Relaxed structures: BaTiO3

Biaxial strain was applied to BaTiO3 in the (001) plane. Positive strain is tensile. The atoms and the rest of the lattice relaxed, so that the only stress is the imposed one.

BaTiO3 (Amm2), +0.5% biaxial strain in the (001) plane, relaxed in PBE (VASP):
{"group": "Amm2", "cell": {"a": 4.002, "b": 5.837, "c": 5.845}, "sites": [["Ba", "2a", 0, 0, 0.0078], ["O", "2a", 0, 0, 0.4847], ["O", "4e", 0.5, 0.2404, 0.7311], ["Ti", "2b", 0.5, 0, 0.5252]]}

BaTiO3 (Amm2), +1% biaxial strain in the (001) plane, relaxed in PBE (VASP):
{"group": "Amm2", "cell": {"a": 4.022, "b": 5.866, "c": 5.832}, "sites": [["Ba", "2a", 0, 0, 0.0078], ["O", "2a", 0, 0, 0.485], ["O", "4e", 0.5, 0.2399, 0.7308], ["Ti", "2b", 0.5, 0, 0.5254]]}

BaTiO3 (Amm2), +1.5% biaxial strain in the (001) plane, relaxed in PBE (VASP):
{"group": "Amm2", "cell": {"a": 4.042, "b": 5.895, "c": 5.82}, "sites": [["Ba", "2a", 0, 0, 0.0079], ["O", "2a", 0, 0, 0.4853], ["O", "4e", 0.5, 0.2393, 0.7305], ["Ti", "2b", 0.5, 0, 0.5257]]}

BaTiO3 (Amm2), +1.5% biaxial strain in the (001) plane, other dimensions held, relaxed in PBE (VASP):
{"group": "Amm2", "cell": {"a": 4.042, "b": 5.895, "c": 5.859}, "sites": [["Ba", "2a", 0, 0, 0.0089], ["O", "2a", 0, 0, 0.4847], ["O", "4e", 0.5, 0.2389, 0.7297], ["Ti", "2b", 0.5, 0, 0.5268]]}
